Relaxed structures: ZrO2

One point defect at a time was put into ZrO2: O vacancy (3-fold site); Zr vacancy. The perfect cell has 24 atoms. Its lattice was held, and the atoms relaxed.

A neutral O vacancy (3-fold site) in ZrO2 (P21/c), 24-atom cell, relaxed in PBEsol (Quantum ESPRESSO):
23
Lattice="4.2514 0 5.2153 -5.1282 5.2124 0.0072 -5.1282 -5.2124 0.0072" pbc="T T T"
O -7.452 1.33 0.123
O -2.398 1.352 0.093
O -0.496 -0.851 0.814
O -5.608 -0.848 0.804
Zr -9.029 0.228 1.115
Zr -3.89 0.21 1.115
Zr -1.664 -2.38 1.514
Zr -1.688 2.84 1.514
O -5.103 -3.488 1.837
O -5.054 1.742 1.785
O -3.235 -1.287 2.501
O -3.236 3.945 2.498
O -2.76 -3.948 2.725
O -2.716 1.278 2.743
O -0.89 -1.699 3.415
O -0.937 3.452 3.451
Zr -4.335 -2.838 3.716
Zr -4.317 2.373 3.712
Zr -2.114 -0.227 4.131
Zr 2.999 -0.227 4.121
O -5.54 0.89 4.42
O 1.456 -1.36 5.106
O -3.68 -1.337 5.115

A neutral Zr vacancy in ZrO2 (P21/c), 24-atom cell, spin-polarized, relaxed in PBEsol (Quantum ESPRESSO):
23
Lattice="4.2514 0 5.2153 -5.1282 5.2124 0.0072 -5.1282 -5.2124 0.0072" pbc="T T T"
O -8.021 -1.424 0.014
O -7.516 1.484 0.138
O -0.496 -0.788 0.822
Zr -8.916 0.218 1.041
Zr -3.912 0.202 1.152
Zr -1.688 -2.336 1.485
O -5.795 -0.652 1.544
Zr -1.74 2.766 1.471
O -5.051 -3.414 1.649
O -5.057 1.836 1.698
O -3.297 -1.332 2.381
O -2.819 1.34 2.534
O -3.283 3.969 2.542
O -2.745 -3.95 2.66
O -0.978 3.313 3.5
O -1.069 -2.132 3.645
Zr -4.185 -2.696 3.667
Zr -4.22 2.376 3.716
Zr 3.007 -0.207 4.038
O -5.465 0.808 4.267
O -0.095 0.827 4.374
O 1.435 -1.277 5.078
O 1.959 1.293 5.21
